Relaxed structures from a DFT study of Cr on Ge's site in GeSi (F-43m)

They can include metastable forms and reference structures, such as a clean host or a free molecule. Learned potentials proposed many of the starting structures, and made any amorphous part.

A periodic cell (CrGe63Si64, charge -1, atomic moments summing to 2.5 μB), relaxed in r2SCAN:
128
Lattice="-11.0936 0 11.0936 0 11.0936 11.0936 -11.0936 11.0936 0" pbc="T T T"
Ge -2.756 -0.001 2.755
Ge -2.761 5.522 2.76
Ge -8.257 11.092 2.837
Si -4.158 4.157 4.158
Si -6.933 6.934 4.16
Si -9.698 9.703 4.16
Si -12.478 12.484 4.156
Ge -5.548 0 5.546
Ge -5.547 5.543 5.546
Ge -13.867 8.323 5.544
Ge -11.089 11.092 5.54
Ge -13.864 13.864 5.548
Ge -8.319 13.868 5.548
Ge -8.323 8.314 5.554
Si -6.936 4.158 6.935
Si -9.707 6.922 6.937
Si -4.161 6.934 6.933
Si -12.476 9.71 6.931
Si -6.932 9.707 6.932
Si -15.253 12.48 6.934
Si -9.71 12.482 6.934
Si -12.481 15.259 6.933
Ge -8.334 5.523 8.332
Ge -16.643 8.323 8.32
Ge -11.094 8.315 8.32
Ge -5.552 8.314 8.323
Ge -13.866 11.089 8.321
Ge -8.321 11.092 8.32
Ge -16.639 13.864 8.322
Ge -11.094 13.871 8.322
Ge -5.551 13.868 8.316
Ge -13.863 16.645 8.324
Si -9.72 4.121 9.713
Si -12.477 6.927 9.709
Si -6.94 6.923 9.706
Si -15.256 9.71 9.711
Si -9.707 9.704 9.707
Si -4.158 9.707 9.697
Si -18.031 12.483 9.709
Si -12.481 12.482 9.706
Si -6.936 12.482 9.708
Si -15.254 15.258 9.705
Si -9.71 15.265 9.709
Si -12.481 18.045 9.704
Cr -11.109 0.14 11.085
Ge -11.095 5.526 11.092
Ge -13.867 8.315 11.093
Ge -8.321 8.315 11.094
Ge -2.756 8.345 11.103
Ge -16.646 11.092 11.098
Ge -11.094 11.092 11.093
Ge -5.541 11.093 11.089
Ge -19.42 13.838 11.121
Ge -13.865 13.871 11.093
Ge -8.323 13.871 11.093
Ge -16.637 16.641 11.098
Ge -11.093 16.657 11.094
Si -12.428 20.843 12.444
Si -12.473 4.12 12.468
Si -15.249 6.922 12.48
Si -9.712 6.926 12.475
Si -18.027 9.703 12.489
Si -12.481 9.705 12.479
Si -6.932 9.71 12.474
Si -15.253 12.482 12.477
Si -9.707 12.482 12.48
Si -4.155 12.485 12.474
Si -18.028 15.252 12.476
Si -12.479 15.265 12.477
Si -6.933 15.259 12.48
Si -15.25 18.04 12.47
Si -9.706 18.046 12.483
Si -20.734 12.411 12.551
Ge -16.633 8.314 13.864
Ge -11.093 8.315 13.865
Ge -5.546 8.322 13.866
Ge -13.867 11.093 13.866
Ge -8.322 11.088 13.865
Ge -22.158 13.842 13.864
Ge -16.639 13.867 13.868
Ge -11.094 13.872 13.864
Ge -5.547 13.864 13.862
Ge -19.414 16.636 13.866
Ge -8.324 16.644 13.862
Ge -13.865 16.653 13.864
Ge -11.106 19.43 13.86
Si -12.481 6.922 15.247
Si -15.25 15.262 15.248
Si -15.249 20.809 15.246
Si -15.255 9.707 15.255
Si -9.713 9.71 15.255
Si -17.999 12.483 15.281
Si -12.478 12.482 15.251
Si -6.936 12.48 15.25
Si -20.804 15.255 15.255
Si -9.707 15.26 15.254
Si -18.029 18.029 15.252
Si -12.473 18.038 15.251
Ge -13.864 8.314 16.634
Ge -8.321 8.323 16.641
Ge -16.643 11.096 16.638
Ge -11.098 11.093 16.646
Ge -13.87 13.868 16.636
Ge -8.323 13.864 16.639
Ge -22.182 16.643 16.645
Ge -16.641 16.643 16.639
Ge -11.101 16.645 16.633
Si -12.49 9.706 18.028
Si -15.286 12.484 17.994
Si -9.713 12.486 18.031
Si -18.033 15.262 18.03
Si -12.479 15.261 18.016
Si -20.81 18.041 18.031
Si -15.254 18.031 18.027
Si -18.035 20.809 18.032
Ge -13.933 11.098 19.347
Ge -11.083 8.346 19.43
Ge -8.339 11.093 19.43
Ge -11.13 13.855 19.403
Ge -13.869 16.638 19.411
Ge -19.417 16.654 19.416
Si -12.561 12.443 20.712
Si -15.263 15.26 20.801
Si -18.031 18.04 20.809
Si -20.842 20.848 20.851
Ge -13.874 13.852 22.15
Ge -16.647 16.645 22.18
Ge -19.426 19.434 22.176

A periodic cell (CrGe63Si64, atomic moments summing to 2 μB), relaxed in r2SCAN:
128
Lattice="-11.0936 0 11.0936 0 11.0936 11.0936 -11.0936 11.0936 0" pbc="T T T"
Ge -2.776 2.778 0.001
Ge -5.542 5.542 0.004
Ge -2.78 0 2.778
Ge -5.546 2.776 2.772
Ge -0.002 2.778 2.775
Ge -8.322 5.55 2.771
Ge -2.774 5.547 2.773
Ge -8.317 11.089 2.776
Si -4.161 4.162 4.16
Si -6.935 6.936 4.158
Si -9.71 9.706 4.159
Si -12.482 12.48 4.157
Ge -5.548 0.009 5.545
Ge -8.322 2.776 5.547
Ge -2.773 2.775 5.544
Ge -0.006 5.543 5.54
Ge -5.548 5.55 5.545
Ge -13.866 8.322 5.543
Ge -8.321 8.324 5.545
Ge -2.776 8.323 5.546
Ge -11.1 11.092 5.543
Ge -5.547 11.094 5.547
Ge -8.32 13.866 5.55
Ge -11.09 5.542 5.552
Si -6.934 4.163 6.932
Si -9.705 6.935 6.932
Si -4.16 6.935 6.933
Si -12.482 9.707 6.935
Si -6.935 9.71 6.933
Si -15.253 12.485 6.933
Si -9.712 12.477 6.93
Si -12.481 15.254 6.934
Ge -8.315 0.001 8.313
Ge -11.091 2.779 8.317
Ge -5.548 2.776 8.319
Ge -8.321 5.548 8.319
Ge -2.773 5.549 8.32
Ge -13.867 5.551 8.32
Ge -16.644 8.322 8.321
Ge -11.092 8.321 8.319
Ge -5.548 8.323 8.318
Ge -13.868 11.097 8.32
Ge -8.32 11.098 8.319
Ge -2.778 11.088 8.316
Ge -11.093 13.868 8.32
Ge -5.551 13.866 8.319
Ge -8.324 16.643 8.323
Si -9.706 4.162 9.707
Si -12.479 6.937 9.707
Si -6.934 6.935 9.703
Si -15.252 9.707 9.705
Si -9.707 9.711 9.704
Si -4.162 9.705 9.709
Si -18.029 12.482 9.704
Si -12.481 12.484 9.706
Si -6.932 12.477 9.711
Si -15.253 15.255 9.705
Si -9.711 15.257 9.71
Si -12.482 18.033 9.705
Ge -8.318 2.778 11.092
Ge -5.553 5.543 11.088
Ge -11.093 5.55 11.094
Ge -13.868 8.322 11.095
Ge -8.321 8.322 11.089
Ge -2.78 8.317 11.095
Ge -16.644 11.092 11.088
Ge -11.095 11.097 11.092
Ge -5.546 11.091 11.1
Ge -13.868 13.869 11.094
Ge -8.321 13.869 11.092
Ge -11.095 16.651 11.093
Cr -11.094 22.181 11.093
Si -12.48 4.162 12.479
Si -15.254 6.935 12.481
Si -9.706 6.938 12.48
Si -18.027 9.706 12.477
Si -12.482 9.711 12.48
Si -6.937 9.705 12.482
Si -20.795 12.486 12.485
Si -15.256 12.478 12.474
Si -9.708 12.484 12.479
Si -4.159 12.481 12.481
Si -18.026 15.254 12.484
Si -12.477 15.256 12.476
Si -6.935 15.254 12.48
Si -15.262 18.019 12.477
Si -9.707 18.033 12.48
Si -12.492 20.795 12.489
Ge -8.321 5.548 13.866
Ge -16.641 8.323 13.867
Ge -11.097 8.322 13.866
Ge -5.544 8.321 13.865
Ge -13.868 11.098 13.867
Ge -8.321 11.098 13.866
Ge -16.638 13.866 13.866
Ge -11.095 13.869 13.867
Ge -13.864 16.644 13.863
Ge -11.097 19.411 13.871
Si -9.705 9.705 15.249
Si -12.484 6.936 15.252
Si -15.253 9.71 15.252
Si -18.025 12.483 15.255
Si -12.475 12.477 15.255
Si -6.935 12.486 15.252
Si -20.796 15.254 15.255
Si -15.254 15.26 15.251
Si -9.706 15.255 15.252
Si -18.028 18.03 15.252
Si -12.478 18.019 15.26
Si -15.26 20.802 15.259
Ge -8.322 8.321 16.642
Ge -11.087 11.091 16.641
Ge -13.869 13.867 16.635
Ge -16.641 16.644 16.639
Si -12.478 9.706 18.024
Si -15.255 12.484 18.025
Si -9.705 12.481 18.028
Si -18.029 15.259 18.027
Si -12.486 15.253 18.026
Si -20.802 18.019 18.018
Si -15.254 18.031 18.026
Si -18.021 20.801 18.02
Ge -11.093 8.317 19.407
Si -12.486 12.486 20.792
Si -15.254 15.253 20.794
Si -18.02 18.02 20.802
Si -20.792 20.796 20.787
Ge -19.411 19.412 22.183

A periodic cell (CrGe63Si64, charge -2, atomic moments summing to 2.9 μB), relaxed in r2SCAN:
128
Lattice="-11.0936 0 11.0936 0 11.0936 11.0936 -11.0936 11.0936 0" pbc="T T T"
Si -9.701 9.706 4.147
Si -12.479 12.487 4.145
Si -4.157 4.156 4.161
Si -6.934 6.93 4.159
Ge -5.547 5.544 5.55
Ge -11.101 5.556 5.545
Ge -8.323 8.322 5.546
Ge -16.636 11.09 5.544
Ge -11.09 11.098 5.534
Ge -13.864 13.859 5.55
Si -6.937 4.154 6.939
Si -9.702 6.928 6.934
Si -4.157 6.931 6.937
Si -12.475 9.71 6.926
Si -6.928 9.703 6.932
Si -15.262 12.482 6.939
Si -9.703 12.481 6.927
Si -12.482 15.255 6.934
Ge -8.33 5.534 8.332
Ge -11.093 8.319 8.319
Ge -5.542 8.324 8.328
Ge -13.869 11.091 8.32
Ge -8.315 11.096 8.318
Ge -16.66 13.853 8.338
Ge -11.09 13.868 8.32
Ge -13.864 16.641 8.332
Si -9.714 4.134 9.715
Si -12.48 6.929 9.707
Si -6.932 6.928 9.704
Si -15.263 9.709 9.711
Si -9.703 9.707 9.707
Si -4.14 9.708 9.704
Si -18.066 12.468 9.717
Si -12.483 12.482 9.706
Si -6.923 12.481 9.705
Si -15.263 15.252 9.708
Si -9.704 15.258 9.707
Si -12.476 18.042 9.704
Cr -11.019 0.048 11.027
Ge -11.095 5.539 11.095
Ge -16.641 5.551 11.091
Ge -13.87 8.32 11.094
Ge -8.315 8.321 11.096
Ge -16.658 11.094 11.099
Ge -11.094 11.096 11.095
Ge -5.529 11.099 11.092
Ge -19.443 13.847 11.135
Ge -13.871 13.868 11.098
Ge -8.315 13.868 11.092
Ge -16.638 16.65 11.103
Ge -11.092 16.648 11.094
Ge -13.83 19.449 11.112
Si -12.419 20.887 12.425
Si -12.48 4.146 12.482
Si -15.259 6.934 12.486
Si -9.706 6.93 12.48
Si -18.056 9.708 12.479
Si -12.482 9.706 12.483
Si -6.921 9.711 12.477
Si -20.847 12.479 12.523
Si -15.263 12.48 12.483
Si -9.703 12.482 12.483
Si -4.138 12.485 12.48
Si -18.026 15.255 12.471
Si -12.48 15.258 12.481
Si -6.929 15.255 12.484
Si -15.235 18.043 12.463
Si -9.702 18.042 12.478
Ge -11.11 19.448 13.835
Ge -13.862 5.547 13.864
Ge -16.65 8.331 13.862
Ge -11.092 8.321 13.871
Ge -19.42 11.124 13.871
Ge -13.87 11.096 13.871
Ge -8.317 11.091 13.87
Ge -22.162 13.893 13.891
Ge -16.645 13.876 13.872
Ge -11.096 13.869 13.87
Ge -5.543 13.859 13.865
Ge -19.408 16.641 13.872
Ge -8.328 16.641 13.865
Ge -13.865 16.656 13.865
Ge -16.621 19.424 13.867
Ge -13.845 22.167 13.85
Si -15.25 15.262 15.249
Si -18.02 18.038 15.246
Si -12.462 18.044 15.237
Si -15.245 20.827 15.249
Si -12.484 6.934 15.26
Si -15.259 9.706 15.259
Si -9.708 9.71 15.264
Si -18.022 12.476 15.259
Si -12.482 12.481 15.262
Si -6.935 12.483 15.262
Si -20.807 15.276 15.273
Si -9.706 15.252 15.262
Ge -11.091 5.552 16.644
Ge -13.862 8.331 16.649
Ge -16.641 11.102 16.643
Ge -19.41 13.877 16.636
Ge -13.871 13.877 16.643
Ge -16.639 16.648 16.639
Ge -19.409 19.413 16.645
Ge -13.865 19.424 16.624
Ge -11.098 11.096 16.657
Ge -8.335 13.855 16.658
Si -15.255 12.477 18.022
Si -18.025 15.255 18.028
Si -12.471 15.256 18.026
Si -20.808 18.018 18.018
Si -15.246 18.038 18.021
Si -18.018 20.811 18.018
Si -12.478 9.708 18.053
Si -9.713 12.469 18.063
Ge -13.866 11.125 19.42
Ge -11.131 13.848 19.44
Ge -16.633 13.877 19.411
Ge -19.41 16.647 19.41
Ge -13.871 16.641 19.409
Ge -22.157 19.399 19.402
Ge -16.645 19.413 19.409
Ge -19.419 22.138 19.419
Si -12.512 12.476 20.844
Si -15.267 15.274 20.809
Si -18.017 18.017 20.809
Si -20.799 20.754 20.796
Ge -13.881 13.887 22.162
Ge -19.404 19.398 22.155

A periodic cell (CrGe63Si64, charge -1, atomic moments summing to 2.5 μB), relaxed in r2SCAN:
128
Lattice="-11.0936 0 11.0936 0 11.0936 11.0936 -11.0936 11.0936 0" pbc="T T T"
Ge -2.765 5.529 2.763
Ge -5.544 8.316 2.771
Si -12.474 12.477 4.146
Si -4.158 4.154 4.157
Si -6.934 6.93 4.159
Si -9.703 9.702 4.155
Ge -5.547 5.543 5.545
Ge -8.323 8.318 5.548
Ge -2.772 8.315 5.543
Ge -11.089 11.093 5.54
Ge -5.549 11.091 5.544
Ge -13.861 13.859 5.541
Si -6.935 4.155 6.934
Si -9.705 6.925 6.934
Si -4.16 6.93 6.933
Si -12.476 9.706 6.929
Si -6.934 9.703 6.933
Si -15.252 12.478 6.932
Si -9.709 12.481 6.933
Si -12.48 15.254 6.929
Ge -8.329 5.531 8.328
Ge -16.646 8.325 8.319
Ge -11.094 8.315 8.319
Ge -5.55 8.317 8.321
Ge -13.867 11.089 8.32
Ge -8.321 11.094 8.32
Ge -16.642 13.861 8.322
Ge -11.094 13.871 8.321
Ge -13.864 16.64 8.321
Si -9.713 4.132 9.711
Si -12.478 6.926 9.708
Si -6.936 6.925 9.704
Si -15.258 9.707 9.712
Si -9.707 9.703 9.705
Si -4.156 9.702 9.701
Si -18.036 12.48 9.709
Si -12.482 12.481 9.705
Si -6.935 12.481 9.707
Si -15.256 15.255 9.706
Si -9.71 15.263 9.708
Si -12.485 18.04 9.703
Cr -11.127 0.111 11.117
Ge -11.094 5.531 11.092
Ge -5.543 5.553 11.097
Ge -13.867 8.315 11.093
Ge -8.321 8.315 11.093
Ge -16.647 11.094 11.098
Ge -11.095 11.093 11.092
Ge -5.541 11.094 11.088
Ge -19.404 13.867 11.115
Ge -13.866 13.872 11.094
Ge -8.323 13.872 11.092
Ge -11.095 16.657 11.093
Ge -13.866 19.42 11.104
Si -12.449 20.801 12.447
Si -12.474 4.13 12.472
Si -15.251 6.924 12.482
Si -9.71 6.925 12.476
Si -18.031 9.701 12.486
Si -12.481 9.703 12.479
Si -6.931 9.707 12.473
Si -20.738 12.462 12.514
Si -15.254 12.481 12.478
Si -9.706 12.48 12.48
Si -4.147 12.477 12.474
Si -18.015 15.263 12.476
Si -12.478 15.263 12.477
Si -6.93 15.254 12.48
Si -15.255 18.032 12.473
Si -9.704 18.039 12.483
Ge -13.851 22.17 13.85
Ge -11.094 8.315 13.865
Ge -5.544 8.323 13.867
Ge -19.379 11.098 13.901
Ge -13.868 11.093 13.866
Ge -8.322 11.088 13.865
Ge -22.158 13.857 13.864
Ge -16.639 13.872 13.867
Ge -11.095 13.871 13.864
Ge -5.542 13.86 13.86
Ge -19.412 16.638 13.867
Ge -8.322 16.64 13.863
Ge -13.867 16.652 13.864
Ge -11.104 19.42 13.863
Si -12.483 6.924 15.249
Si -6.934 12.479 15.25
Si -15.251 15.26 15.248
Si -15.252 20.81 15.249
Si -15.253 9.702 15.252
Si -9.714 9.707 15.255
Si -18.01 12.484 15.269
Si -12.479 12.481 15.251
Si -20.803 15.26 15.26
Si -9.706 15.255 15.254
Si -18.029 18.032 15.254
Si -12.476 18.032 15.252
Ge -11.089 5.555 16.646
Ge -8.322 8.325 16.644
Ge -11.1 11.095 16.646
Ge -5.549 11.093 16.64
Ge -19.413 13.871 16.642
Ge -13.869 13.872 16.635
Ge -8.323 13.861 16.64
Ge -16.641 16.643 16.639
Ge -11.098 16.646 16.635
Ge -13.869 19.417 16.636
Si -12.488 9.702 18.029
Si -15.275 12.485 18.004
Si -9.71 12.48 18.034
Si -18.033 15.262 18.03
Si -12.479 15.263 18.014
Si -20.811 18.043 18.035
Si -15.256 18.031 18.026
Si -18.035 20.812 18.033
Ge -13.907 11.098 19.373
Ge -16.645 13.872 19.411
Ge -11.116 13.867 19.402
Ge -13.869 16.64 19.41
Ge -19.418 16.655 19.415
Ge -22.179 19.438 19.432
Ge -19.433 22.177 19.432
Si -12.522 12.464 20.732
Si -15.263 15.261 20.801
Si -18.037 18.042 20.808
Si -20.854 20.851 20.854
Ge -13.867 13.857 22.156
Ge -16.648 16.649 22.181
Ge -19.433 19.437 22.177

A periodic cell (CrGe26Si27, atomic moments summing to 2.1 μB), relaxed in r2SCAN:
54
Lattice="-8.3202 0 8.3202 0 8.3202 8.3202 -8.3202 8.3202 0" pbc="T T T"
Ge -2.764 2.762 0.009
Ge -2.784 0.029 2.78
Ge -0.007 2.766 2.767
Ge -8.322 5.537 2.786
Ge -2.781 5.557 2.778
Si -6.932 6.951 4.149
Si -4.16 4.165 4.162
Si -9.704 9.714 4.17
Ge -5.541 0.028 5.538
Ge -11.096 5.548 5.55
Ge -5.546 5.558 5.538
Ge -8.321 8.313 5.549
Ge -5.551 11.095 5.549
Ge -8.319 2.764 5.557
Ge -11.083 11.105 5.555
Si -6.926 4.165 6.924
Si -9.704 6.93 6.938
Si -4.154 6.948 6.924
Si -12.469 9.715 6.934
Si -6.93 9.703 6.935
Si -9.694 12.488 6.944
Ge -5.552 2.765 8.311
Ge -13.855 5.54 8.321
Ge -8.32 5.531 8.319
Ge -2.789 5.536 8.312
Ge -11.094 8.312 8.319
Ge -5.546 8.309 8.322
Ge -8.321 11.078 8.322
Cr -8.31 16.509 8.334
Si -9.714 4.168 9.715
Si -12.489 6.95 9.712
Si -6.938 6.929 9.703
Si -15.288 9.704 9.673
Si -9.708 9.701 9.71
Si -4.175 9.72 9.706
Si -12.497 12.472 9.707
Si -6.946 12.491 9.694
Si -9.759 15.222 9.751
Ge -5.546 5.552 11.095
Ge -8.319 8.311 11.096
Ge -13.875 8.356 11.085
Ge -11.091 11.095 11.092
Ge -5.559 11.11 11.086
Si -9.716 6.949 12.489
Si -12.478 9.715 12.483
Si -6.938 9.719 12.471
Si -15.255 12.473 12.464
Si -9.706 12.472 12.498
Si -12.479 15.261 12.482
Ge -8.325 5.538 13.851
Ge -11.081 8.357 13.881
Si -15.213 15.225 15.206
Si -9.662 9.691 15.301
Si -12.464 12.468 15.258

A periodic cell (CrGe26Si27, charge -1, net moment 3 μB), relaxed in HSE06:
54
Lattice="-8.3202 0 8.3202 0 8.3202 8.3202 -8.3202 8.3202 0" pbc="T T T"
Ge -2.768 0.018 2.77
Ge -5.499 8.313 2.821
Si -4.159 4.16 4.16
Si -6.926 6.931 4.164
Si -9.696 9.719 4.164
Ge -2.815 8.317 5.504
Ge -5.551 0.018 5.552
Ge -5.555 5.528 5.559
Ge -8.318 8.312 5.551
Ge -11.084 11.097 5.555
Si -6.939 4.123 6.935
Si -9.704 6.923 6.937
Si -4.161 6.933 6.927
Si -12.475 9.718 6.943
Si -6.931 9.716 6.933
Si -9.702 12.502 6.936
Cr -8.33 0.093 8.315
Ge -8.319 5.517 8.321
Ge -11.089 8.312 8.324
Ge -5.548 8.313 8.321
Ge -8.317 11.1 8.323
Ge -11.079 13.887 8.332
Ge -13.873 11.066 8.352
Si -9.704 4.123 9.703
Si -12.476 6.93 9.715
Si -6.934 6.923 9.705
Si -9.707 9.716 9.71
Si -4.16 9.722 9.696
Si -12.476 12.485 9.693
Si -6.935 12.506 9.708
Si -9.682 15.292 9.698
Si -15.195 9.635 9.77
Ge -11.08 5.528 11.085
Ge -8.319 8.313 11.092
Ge -16.606 11.068 11.09
Ge -11.095 11.1 11.098
Ge -5.554 11.096 11.086
Ge -13.861 13.856 11.099
Ge -8.334 13.883 11.089
Si -9.711 6.933 12.479
Si -12.478 9.713 12.482
Si -6.944 9.723 12.48
Si -15.266 12.487 12.485
Si -9.695 12.492 12.474
Si -12.48 15.268 12.48
Ge -13.863 11.101 13.866
Ge -8.363 11.08 13.862
Ge -16.626 13.887 13.88
Ge -11.099 13.859 13.862
Si -9.775 9.669 15.18
Si -12.486 12.492 15.267
Si -15.266 15.295 15.278
Ge -11.095 11.078 16.599
Ge -13.876 13.885 16.628

A periodic cell (CrGe26Si27, charge -2, net moment 4 μB), relaxed in HSE06:
54
Lattice="-8.3202 0 8.3202 0 8.3202 8.3202 -8.3202 8.3202 0" pbc="T T T"
Si -6.933 6.946 4.123
Si -9.704 9.718 4.137
Si -4.164 4.18 4.156
Ge -2.783 2.761 5.539
Ge -5.554 5.57 5.547
Ge -8.32 8.317 5.532
Ge -8.306 13.845 5.545
Si -6.929 4.158 6.926
Si -9.711 6.938 6.93
Si -4.127 6.944 6.926
Si -12.506 9.717 6.938
Si -6.927 9.708 6.927
Si -9.716 12.479 6.925
Ge -8.319 5.542 8.322
Cr -16.613 8.321 8.341
Ge -11.11 8.316 8.321
Ge -5.53 8.316 8.319
Ge -8.321 11.088 8.319
Ge -11.089 13.851 8.335
Ge -13.868 11.106 8.353
Si -9.715 4.158 9.711
Si -12.521 6.947 9.708
Si -6.928 6.939 9.712
Si -15.264 9.741 9.706
Si -9.714 9.708 9.713
Si -4.136 9.717 9.703
Si -12.479 12.482 9.697
Si -6.931 12.486 9.71
Si -9.658 15.215 9.653
Ge -11.095 5.57 11.085
Ge -8.321 8.316 11.109
Ge -13.885 8.379 11.079
Ge -16.61 11.109 11.097
Ge -11.103 11.091 11.11
Ge -5.545 11.082 11.095
Ge -13.856 13.861 11.102
Ge -8.344 13.851 11.09
Ge -11.052 16.611 11.055
Si -9.713 6.943 12.511
Si -12.475 9.679 12.486
Si -6.937 9.718 12.504
Si -15.261 12.482 12.479
Si -9.692 12.478 12.489
Si -12.477 15.285 12.483
Ge -11.069 8.376 13.888
Ge -13.851 11.091 13.857
Ge -8.354 11.094 13.876
Ge -11.1 13.857 13.861
Ge -13.907 16.61 13.907
Si -9.675 9.707 15.279
Si -12.472 12.477 15.269
Si -15.312 15.209 15.294
Ge -11.083 11.092 16.605
Ge -13.874 13.851 16.616

A periodic cell (CrGe26Si27, charge -4), relaxed in HSE06:
54
Lattice="-8.3202 0 8.3202 0 8.3202 8.3202 -8.3202 8.3202 0" pbc="T T T"
Ge -2.744 5.506 2.769
Ge -5.504 8.298 2.817
Si -6.925 6.886 4.145
Si -9.711 9.703 4.134
Si -4.147 4.131 4.172
Ge -8.314 8.298 5.532
Ge -2.833 8.282 5.484
Ge -5.548 5.506 5.578
Ge -11.071 11.062 5.574
Si -6.924 4.077 6.95
Si -9.705 6.907 6.934
Si -12.512 9.701 6.933
Si -6.927 9.703 6.936
Si -9.711 12.518 6.932
Si -4.124 6.887 6.958
Cr -8.4 0.371 8.248
Ge -8.314 5.491 8.326
Ge -11.108 8.297 8.325
Ge -5.523 8.301 8.327
Ge -8.312 11.11 8.326
Ge -13.888 11.008 8.413
Ge -10.979 13.934 8.415
Si -9.405 15.495 9.463
Si -9.689 4.077 9.716
Si -12.497 6.886 9.712
Si -6.923 6.908 9.717
Si -15.273 9.454 9.704
Si -9.704 9.703 9.711
Si -4.118 9.698 9.72
Si -12.474 12.506 9.661
Si -6.914 12.517 9.723
Ge -8.384 13.93 11.007
Ge -10.996 16.564 11.014
Ge -8.315 8.302 11.116
Ge -16.552 11.013 11.084
Ge -11.104 11.112 11.092
Ge -5.547 11.066 11.088
Ge -13.833 13.855 11.126
Si -9.696 12.53 12.447
Si -9.683 6.886 12.514
Si -12.485 9.708 12.474
Si -6.917 9.701 12.516
Si -15.293 12.509 12.49
Si -12.488 15.36 12.475
Ge -8.38 11.087 13.833
Ge -11.129 13.876 13.833
Ge -13.866 11.112 13.858
Ge -16.549 13.93 13.98
Ge -13.952 16.565 13.965
Si -9.817 9.664 15.124
Si -12.51 12.528 15.27
Si -15.51 15.498 15.552
Ge -11.116 11.081 16.575
Ge -13.957 13.934 16.571

A periodic cell (CrGe26Si27, charge -3, net moment 3 μB), relaxed in HSE06:
54
Lattice="-8.3202 0 8.3202 0 8.3202 8.3202 -8.3202 8.3202 0" pbc="T T T"
Si -6.932 6.945 4.125
Si -9.697 9.712 4.133
Si -4.161 4.171 4.159
Ge -5.548 5.558 5.544
Ge -8.316 8.308 5.532
Ge -11.103 11.062 5.54
Ge -8.309 13.842 5.554
Si -6.93 4.16 6.928
Si -9.707 6.943 6.933
Si -4.126 6.943 6.926
Si -12.51 9.711 6.943
Si -6.925 9.71 6.925
Si -9.716 12.47 6.924
Cr -8.301 0.062 8.335
Ge -8.319 5.535 8.322
Ge -11.109 8.308 8.326
Ge -5.53 8.307 8.315
Ge -8.321 11.072 8.319
Ge -11.081 13.846 8.333
Ge -5.56 13.848 8.299
Ge -13.861 11.107 8.358
Si -9.623 15.212 9.621
Si -9.712 4.16 9.711
Si -12.519 6.945 9.709
Si -6.931 6.943 9.709
Si -9.715 9.71 9.716
Si -4.13 9.711 9.699
Si -15.244 9.752 9.726
Si -12.478 12.5 9.697
Si -6.93 12.476 9.711
Ge -11.034 16.597 11.038
Ge -11.098 5.558 11.091
Ge -8.325 8.307 11.109
Ge -13.878 8.368 11.085
Ge -16.605 11.109 11.104
Ge -11.105 11.094 11.109
Ge -5.543 11.066 11.097
Ge -8.339 13.847 11.083
Ge -13.855 13.869 11.104
Si -9.713 6.942 12.511
Si -12.476 9.689 12.484
Si -6.942 9.711 12.508
Si -15.263 12.499 12.481
Si -9.693 12.494 12.485
Si -12.478 15.304 12.482
Ge -11.078 8.366 13.88
Ge -13.852 11.094 13.856
Ge -8.358 11.099 13.867
Ge -11.101 13.866 13.86
Ge -13.925 16.596 13.925
Si -9.701 9.728 15.252
Si -12.474 12.494 15.267
Si -15.345 15.208 15.33
Ge -11.091 11.097 16.601

A periodic cell (CrGe26Si27, charge -1, net moment 3 μB), relaxed in DD-RSH-CAM:
54
Lattice="-8.3202 0 8.3202 0 8.3202 8.3202 -8.3202 8.3202 0" pbc="T T T"
Ge -2.773 0.022 2.775
Ge -8.333 5.562 2.771
Ge -5.494 8.312 2.827
Si -4.159 4.161 4.16
Si -6.924 6.93 4.165
Si -9.695 9.722 4.165
Ge -5.545 0.023 5.547
Ge -2.821 8.315 5.498
Ge -5.557 5.525 5.561
Ge -8.317 8.312 5.551
Ge -11.084 11.099 5.555
Si -6.94 4.12 6.936
Si -9.703 6.924 6.938
Si -4.162 6.932 6.926
Si -12.474 9.721 6.944
Si -6.931 9.715 6.934
Si -9.702 12.502 6.936
Cr -8.332 0.095 8.314
Ge -8.319 5.515 8.321
Ge -13.873 5.563 8.309
Ge -11.089 8.311 8.324
Ge -5.547 8.312 8.321
Ge -8.317 11.1 8.323
Ge -11.081 13.885 8.331
Ge -13.872 11.066 8.355
Si -9.703 4.12 9.702
Si -12.475 6.929 9.716
Si -6.936 6.924 9.704
Si -9.706 9.716 9.709
Si -4.16 9.725 9.695
Si -12.476 12.485 9.694
Si -6.935 12.506 9.707
Si -9.698 15.282 9.713
Si -15.183 9.641 9.781
Ge -11.078 5.526 11.083
Ge -8.319 8.313 11.093
Ge -16.602 11.069 11.091
Ge -11.094 11.101 11.097
Ge -5.554 11.098 11.086
Ge -13.862 13.857 11.097
Si -9.712 6.932 12.478
Si -12.478 9.719 12.483
Si -6.945 9.726 12.479
Si -15.266 12.487 12.485
Si -9.696 12.493 12.474
Si -12.48 15.264 12.48
Ge -13.864 11.101 13.867
Ge -8.366 11.081 13.86
Ge -16.626 13.886 13.878
Ge -11.098 13.859 13.864
Si -9.787 9.677 15.168
Si -12.487 12.492 15.266
Si -15.251 15.286 15.264
Ge -11.097 11.079 16.597
